Trigonal MgCd2NiO4 from first principles

This crystal was built from MgCd2ZnO4 (P3m1; itself made from ZnO by substitution) by replacing Zn by Ni.

Our DFT code relaxed the cell in r2SCAN, with our DFT code's soft PAW datasets, plane waves to 500 eV, Gaussian smearing of 0.1 eV. A copy was also relaxed with PBEsol (our DFT code) and the machine-learned potential SevenNet-0.

Computing times, on virtual CPUs of a shared Intel Xeon (Granite Rapids) server
Method | k-points | One run
r2SCAN (our DFT code) | 14×14×4 | 87 s on 8 CPUs
r2SCAN (VASP) | 14×14×4 | not given
PBEsol (our DFT code) | 14×14×4 | 3.3 min on 2 CPUs
HSE06 (our DFT code) | 8×8×2 | 5.1 min on 2 CPUs
SevenNet-0 | n/a | under 1 s on 1 CPU
One run is the wall time to compute the 8-atom cell from scratch, at fixed geometry with those k-points, plus any analysis of its bands, orbitals and charges, which differs between methods.

The density of states is a broadened average over interpolated bands, and can be 20% or more from the value at the Fermi level itself. Bulk MgCd2NiO4 was computed with parallel spins. At its relaxed geometry under PBEsol, the lower of two antiparallel starts ends within 15 meV per magnetic atom, so the true order is left open.

The crystal is trigonal (P3m1). Its primitive cell in JSON:
{"lattice_angstrom": [[3.4153, 0.0, 0.0], [-1.7076, 2.9577, 0.0], [0.0, 0.0, 10.9208]], "species": ["O", "O", "O", "O", "Mg", "Ni", "Cd", "Cd"], "fractional": [[0.0, 0.0, 0.4366], [0.6667, 0.3333, 0.2254], [0.0, 0.0, 0.9406], [0.6667, 0.3333, 0.6591], [0.6667, 0.3333, 0.4799], [0.0, 0.0, 0.261], [0.6667, 0.3333, 0.0193], [0.0, 0.0, 0.7387]]}

Formation energy (eV/atom): r2SCAN gives −1.449, PBEsol gives −1.238
Spin moment per atom (μB): r2SCAN gives 0.26, PBEsol gives 0.26
Volume per atom (Å³): r2SCAN gives 13.79, PBEsol gives 13.63, SevenNet-0 gives 14.57
Bulk modulus (GPa): SevenNet-0 gives 93
Density of states at E_F (states/eV per atom): r2SCAN gives 0.22, PBEsol gives 0.23

It has no band gap in r2SCAN, and the states at the Fermi level are mainly Ni d.

At 0 K, SevenNet-0 finds no imaginary vibration in a supercell of 32 atoms.